Relaxed structures: Ta2WCN2

A uniaxial stress strained Ta2WCN2 along [001]. Positive strain is tensile. Indices refer to the conventional cell of the ordered crystal (Pm). On the hexagonal axes of the simpler crystal in which C and N aren't told apart, [001] is of the type <11-20>. The atoms and the rest of the lattice relaxed, so that the only stress is the imposed one.

Ta2WCN2 (Pm), +1.2% uniaxial strain along [001], relaxed in r2SCAN (VASP):
{"group": "Pm", "cell": {"a": 5.171, "b": 2.886, "c": 5.241, "beta": 118.82}, "sites": [["C", "1a", 0.6018, 0, 0.9924], ["N", "1a", 0.0007, 0, 0.6101], ["N", "1a", 0.3872, 0, 0.393], ["Ta", "1a", 0.0068, 0, 0.0008], ["Ta", "1b", 0.6669, 0.5, 0.3314], ["W", "1b", 0.3366, 0.5, 0.6723]]}

Ta2WCN2 (Pm), +1.2% uniaxial strain along [001], relaxed in PBEsol (VASP):
{"group": "Pm", "cell": {"a": 5.138, "b": 2.871, "c": 5.216, "beta": 118.79}, "sites": [["C", "1a", 0.5999, 0, 0.9922], ["N", "1a", 0.0013, 0, 0.6089], ["N", "1a", 0.3884, 0, 0.3947], ["Ta", "1a", 0.0073, 0, 0.0008], ["Ta", "1b", 0.667, 0.5, 0.3317], ["W", "1b", 0.336, 0.5, 0.6717]]}

Ta2WCN2 (Pm), +2.4% uniaxial strain along [001], relaxed in r2SCAN (VASP):
{"group": "Pm", "cell": {"a": 5.169, "b": 2.882, "c": 5.239, "beta": 117.99}, "sites": [["C", "1a", 0.6015, 0, 0.9915], ["N", "1a", 0.0001, 0, 0.6101], ["N", "1a", 0.3862, 0, 0.3921], ["Ta", "1a", 0.008, 0, 0.0018], ["Ta", "1b", 0.6675, 0.5, 0.3315], ["W", "1b", 0.3367, 0.5, 0.6731]]}

Ta2WCN2 (Pm), +2.4% uniaxial strain along [001], relaxed in PBEsol (VASP):
{"group": "Pm", "cell": {"a": 5.136, "b": 2.867, "c": 5.215, "beta": 117.96}, "sites": [["C", "1a", 0.5995, 0, 0.9912], ["N", "1a", 0.0007, 0, 0.6089], ["N", "1a", 0.3874, 0, 0.3938], ["Ta", "1a", 0.0086, 0, 0.0019], ["Ta", "1b", 0.6676, 0.5, 0.3318], ["W", "1b", 0.3361, 0.5, 0.6725]]}

Ta2WCN2 (Pm), +3.6% uniaxial strain along [001], relaxed in r2SCAN (VASP):
{"group": "Pm", "cell": {"a": 5.168, "b": 2.877, "c": 5.239, "beta": 117.18}, "sites": [["C", "1a", 0.6012, 0, 0.9905], ["N", "1a", 0.3854, 0, 0.3913], ["N", "1a", 0.9995, 0, 0.6102], ["Ta", "1a", 0.0091, 0, 0.0027], ["Ta", "1b", 0.6679, 0.5, 0.3315], ["W", "1b", 0.3368, 0.5, 0.6738]]}

Ta2WCN2 (Pm), +3.6% uniaxial strain along [001], relaxed in PBEsol (VASP):
{"group": "Pm", "cell": {"a": 5.135, "b": 2.862, "c": 5.214, "beta": 117.14}, "sites": [["C", "1a", 0.5992, 0, 0.9902], ["N", "1a", 0, 0, 0.609], ["N", "1a", 0.3866, 0, 0.393], ["Ta", "1a", 0.0098, 0, 0.0029], ["Ta", "1b", 0.6682, 0.5, 0.3318], ["W", "1b", 0.3362, 0.5, 0.6732]]}

Ta2WCN2 (Pm), +3.6% uniaxial strain along [001], other dimensions held, relaxed in r2SCAN (VASP):
{"group": "Pm", "cell": {"a": 5.218, "b": 2.892, "c": 5.293, "beta": 117.87}, "sites": [["C", "1a", 0.6025, 0, 0.9912], ["N", "1a", 0.0002, 0, 0.6116], ["N", "1a", 0.385, 0, 0.3908], ["Ta", "1a", 0.0082, 0, 0.0017], ["Ta", "1b", 0.6672, 0.5, 0.3312], ["W", "1b", 0.3369, 0.5, 0.6734]]}

Ta2WCN2 (Pm), +3.6% uniaxial strain along [001], other dimensions held, relaxed in PBEsol (VASP):
{"group": "Pm", "cell": {"a": 5.185, "b": 2.877, "c": 5.267, "beta": 117.83}, "sites": [["C", "1a", 0.6005, 0, 0.9909], ["N", "1a", 0.0009, 0, 0.6104], ["N", "1a", 0.3862, 0, 0.3925], ["Ta", "1a", 0.0088, 0, 0.0019], ["Ta", "1b", 0.6674, 0.5, 0.3315], ["W", "1b", 0.3362, 0.5, 0.6728]]}
